Relaxed structures: Ag2ZnSnS4

The Ag and Sn atoms of Ag2ZnSnS4 were arranged in different patterns on the sites that they share. All patterns used one cell of 16 atoms with 6 of these sites, and the atoms and the lattice relaxed.

Ag2ZnSnS4 (P-42m), P-42m order with 67% unlike pairs, relaxed in r2SCAN (VASP):
{"group": "P-42m", "cell": {"a": 5.481, "c": 6.09}, "sites": [["Ag", "2f", 0, 0.5, 0.5], ["S", "4n", 0.244, 0.244, 0.7708], ["Sn", "1d", 0.5, 0.5, 0], ["Zn", "1a", 0, 0, 0]]}

Ag2ZnSnS4 (P-42m), P-42m order with 67% unlike pairs, relaxed in PBEsol (VASP):
{"group": "P-42m", "cell": {"a": 5.473, "c": 5.938}, "sites": [["Ag", "2f", 0, 0.5, 0.5], ["S", "4n", 0.2425, 0.2425, 0.7648], ["Sn", "1d", 0.5, 0.5, 0], ["Zn", "1a", 0, 0, 0]]}

Ag2ZnSnS4 (P2), relaxed in PBEsol (VASP):
{"group": "P2", "cell": {"a": 5.558, "b": 11.313, "c": 5.755, "beta": 91.78}, "sites": [["Ag", "1b", 0, 0.2436, 0.5], ["Ag", "1b", 0, 0.7593, 0.5], ["Ag", "1c", 0.5, 0.759, 0], ["Ag", "1d", 0.5, 0.9828, 0.5], ["S", "2e", 0.2338, 0.8849, 0.7631], ["S", "2e", 0.2357, 0.6244, 0.241], ["S", "2e", 0.2401, 0.3775, 0.7683], ["S", "2e", 0.2437, 0.1204, 0.2433], ["Sn", "1c", 0.5, 0.2335, 0], ["Sn", "1d", 0.5, 0.5065, 0.5], ["Zn", "1a", 0, 0.505, 0], ["Zn", "1a", 0, 0.991, 0]]}

Ag2ZnSnS4 (P-42m), P-42m order with 33% unlike pairs, unstable to distortion according to a learned potential, relaxed in PBEsol (VASP):
{"group": "P-42m", "cell": {"a": 5.861, "c": 10.632}, "sites": [["Ag", "2e", 0, 0.5, 0], ["Ag", "2g", 0, 0, 0.2337], ["S", "4n", 0.258, 0.258, 0.3639], ["S", "4n", 0.2613, 0.2613, 0.8709], ["Sn", "2f", 0, 0.5, 0.5], ["Zn", "2h", 0.5, 0.5, 0.2259]]}
